Cubic K2LiNiF6 from first principles

The starting structure is Materials Project mp-1111147.

Method
VASP relaxed the atoms and the lattice in PBE+U, with PBE PAW potentials (Li_sv, F, K_sv, Ni_pv), a 520 eV cutoff, Gaussian smearing of 0.05 eV, U = 6.2 eV on Ni d and 5×5×5 k-points along the computed cell's own vectors. r2SCAN was run once at that geometry, with no U, from the same starting spins. The spins are collinear and spin–orbit coupling is left out, so no moment has an orbital part. An atom's moment is the part within a sphere round it, so the atoms' moments needn't add up to the cell's. In a test, such moments on V to Ni lay typically 0.2 to 0.4 μB from measured ordered moments. In a test, a search of spin orders like the one below ended with antiparallel spins for three in four known antiferromagnets, and with parallel ones for seven in eight ferromagnets.

Computing times, on virtual CPUs of a shared Intel Xeon server
Method | k-points | Work | Runs | Total CPU time
PBE+U (VASP) | 5×5×5 | 1 cell of 20 atoms, relaxed | 27 | 33 h
r2SCAN (VASP) | 5×5×5 | 1 cell of 20 atoms, fixed geometry | 1 | 7.4 h
A total includes any relaxation, mostly from another method's geometry, and further runs for band edges, spin states, other properties or references, whose cells and meshes can differ.

The PBE+U formation energy is against the pure elements, each relaxed by the same method but with no U on Ni. It includes the fitted corrections of Wang et al. (2021) that the Materials Project uses: −0.462 eV for each F and −2.541 eV for each Ni. In a test on known compounds, such values lay typically 0.05 eV per atom from measured enthalpies, and over 0.18 in one case of ten. It doesn't show whether the crystal is stable against other compounds.

Results
Net spin moment of the 20-atom cell: PBE+U gives 0.00 μB, r2SCAN gives 0.00 μB
Formation energy: PBE+U gives −2.704 eV/atom
Volume: PBE+U gives 13.08 Å³ per atom

In PBE+U the state given has antiparallel spins that cancel, and a gap at the computed k-points. Its spins started with sizes of 3 μB on Ni. The cell was doubled to hold this order. The crystal was first relaxed from a start with parallel spins, and two other patterns of signs were then tried at that geometry. The lower lay 237 meV per atom of Ni below the first state, so it was relaxed in its turn and was taken further. The first had parallel spins, with a net moment of 3.85 μB for this cell. An order that wasn't tried may lie lower. While the symmetry was kept, the lowest of these states had partly filled d levels and no gap. So it was relaxed again with no symmetry, which lets the d orbitals fill otherwise. That lowered it by 36 meV per atom, and gave the structure and values here. The orders weren't compared again. Any distortions of under 0.02 Å were then averaged out.

Structure
The crystal is cubic (Fm-3m). Its 20-atom cell in POSCAR format:
K2LiNiF6
1.0
0 4.029 4.029
4.029 -4.029 0
8.058 4.029 -4.029
Li F K Ni
2 12 4 2
Direct
0.2482 0.5003 0.2501
0.7482 0.5003 0.7501
0.8566 0.2392 0.3806
0.3787 0.7613 0.3806
0.6398 0.7613 0.1195
0.1176 0.7613 0.1195
0.3787 0.2392 0.3806
0.1176 0.2392 0.1195
0.3566 0.2392 0.8806
0.8787 0.7613 0.8806
0.1398 0.7613 0.6195
0.6176 0.7613 0.6195
0.8787 0.2392 0.8806
0.6176 0.2392 0.6195
0.6232 0.2503 0.1251
0.8732 0.7503 0.3751
0.1232 0.2503 0.6251
0.3732 0.7503 0.8751
0.9982 0.0003 0.0001
0.4982 0.0003 0.5001

Spin moments in μB, in the same order of atoms:
PBE+U: 0.00 0.00 −0.10 −0.10 0.10 0.10 −0.10 0.10 0.10 0.10 −0.10 −0.10 0.10 −0.10 0.00 0.00 0.00 0.00 2.32 −2.32
r2SCAN: 0.00 0.00 −0.12 −0.12 0.12 0.12 −0.12 0.12 0.12 0.12 −0.12 −0.12 0.12 −0.12 0.00 0.00 0.00 0.00 2.14 −2.14